Relaxed structures: V3Ga

A uniaxial stress strained V3Ga along [001]. Positive strain is tensile. The atoms and the rest of the lattice relaxed, so that the only stress is the imposed one.

V3Ga (Pm-3n), +0.75% uniaxial strain along [001], spin-polarized, relaxed in PBE (VASP):
{"group": "P4_2/mmc", "cell": {"a": 4.775, "c": 4.823}, "sites": [["Ga", "2c", 0, 0.5, 0], ["V", "2e", 0, 0, 0.25], ["V", "4k", 0.2479, 0.5, 0.5]]}

V3Ga (Pm-3n), +1.5% uniaxial strain along [001], relaxed in PBE (VASP):
{"group": "P4_2/mmc", "cell": {"a": 4.76, "c": 4.859}, "sites": [["Ga", "2c", 0, 0.5, 0], ["V", "2e", 0, 0, 0.25], ["V", "4k", 0.2448, 0.5, 0.5]]}

V3Ga (Pm-3n), +2.25% uniaxial strain along [001], relaxed in PBE (VASP):
{"group": "P4_2/mmc", "cell": {"a": 4.748, "c": 4.895}, "sites": [["Ga", "2c", 0, 0.5, 0], ["V", "2e", 0, 0, 0.25], ["V", "4k", 0.2426, 0.5, 0.5]]}

V3Ga (Pm-3n), +2.25% uniaxial strain along [001], other dimensions held, relaxed in PBE (VASP):
{"group": "P4_2/mmc", "cell": {"a": 4.787, "c": 4.895}, "sites": [["Ga", "2c", 0, 0.5, 0], ["V", "2e", 0, 0, 0.25], ["V", "4k", 0.2442, 0.5, 0.5]]}
